Computed properties of In2GaAsSb2 (Pmn21)

The starting structure is that of InSb (F-43m), with 1/3 of the Sb replaced by As and 1/3 of the In replaced by Ga in one ordered arrangement.

How was it computed?
VASP relaxed the cell in PBEsol, with PBE PAW potentials (Ga_d, As, In_d, Sb), a 450 eV cutoff, Gaussian smearing of 0.02 eV. A copy was also relaxed with the machine-learned potential PET-OMat-S.

Computing times, on virtual CPUs of a shared Intel Xeon server
Method | k-points | One run
PBEsol (VASP) | 5×2×4 | 3.8 min on 2 CPUs
r2SCAN (VASP) | 5×2×4 | 3.5 min on 8 CPUs
r2SCANh (VASP) | 3×1×2 | 6.8 min on 4 CPUs
PET-OMat-S | n/a | under 1 s on 1 CPU
One run is the wall time to compute the 12-atom cell from scratch, at fixed geometry with those k-points, plus any analysis of its bands, orbitals and charges, which differs between methods.

Where are the atoms?
data_In2GaAsSb2
_symmetry_space_group_name_H-M 'Pmn21'
_symmetry_Int_Tables_number 31
_cell_length_a 4.417
_cell_length_b 13.262
_cell_length_c 6.221
_cell_angle_alpha 90
_cell_angle_beta 90
_cell_angle_gamma 90
loop_
_atom_site_label
_atom_site_fract_x
_atom_site_fract_y
_atom_site_fract_z
Ga1 0 0.2645 0.9889
As1 0 0.4171 0.7646
In1 0 0.9137 0.9866
In2 0 0.577 0.0226
Sb1 0 0.0962 0.7591
Sb2 0 0.7398 0.7282

Ga has 1 As at 2.46 and 3 Sb at 2.65 to 2.66 Å.

What does the calculation predict?
Formation energy (eV/atom): PBEsol gives −0.117, PET-OMat-S gives −0.156
Volume per atom (Å³): PBEsol gives 30.37, PET-OMat-S gives 31.89
Bulk modulus (GPa): PET-OMat-S gives 43

It has no band gap in PBEsol.

What is known of its stability?
At 0 K, PET-OMat-S finds no imaginary vibration in a supercell of 48 atoms.